Crystal record: TiNbMoN3 (P3m1)

The starting structure is that of TiN (Fm-3m), with 1/3 of the Ti replaced by Mo and 1/3 of the Ti replaced by Nb in one ordered arrangement.

PBEsol: plane-wave DFT (VASP), gave the structure
SevenNet-0: machine-learned potential, relaxed for itself
revTPSS: meta-GGA DFT (VASP), relaxed for itself

Computing times, on virtual CPUs of a shared Intel Xeon server
Method | k-points | One run
PBEsol (VASP) | 13×13×5 | 94 s on 1 CPU
revTPSS (VASP) | 13×13×5 | 2.6 min on 2 CPUs
SevenNet-0 | n/a | under 1 s on 1 CPU
One run is the wall time to compute the 6-atom cell from scratch, at fixed geometry with those k-points, plus any analysis of its bands, orbitals and charges, which differs between methods.

A machine-learned potential finds that this structure, once disturbed, distorts and gains at least 52 meV per atom. The density of states is a broadened average over interpolated bands, and can be 20% or more from the value at the Fermi level itself.

The crystal is trigonal (P3m1). Its primitive cell in extended XYZ format, in Å:
6
Lattice="2.9939 0 0 -1.497 2.5928 0 0 0 7.6342" pbc="T T T"
N 0 1.729 6.474
N 0 0 3.81
N 1.497 0.864 1.191
Ti 0 0 7.614
Nb 1.497 0.864 5.164
Mo 0 1.729 2.467

Property | Method and value
Formation energy (eV/atom) | PBEsol gives −1.171, SevenNet-0 gives −0.988
Volume per atom (Å³) | PBEsol gives 9.88, SevenNet-0 gives 10.30, revTPSS gives 10.09
Bulk modulus (GPa) | SevenNet-0 gives 214
Density of states at E_F (states/eV per atom) | PBEsol gives 0.44, revTPSS gives 0.44

It has no band gap in PBEsol, and the states at the Fermi level are mainly Mo d and Nb d.

At 0 K, SevenNet-0 finds it unstable, with imaginary vibration in a supercell of 24 atoms (down to 179i cm⁻¹).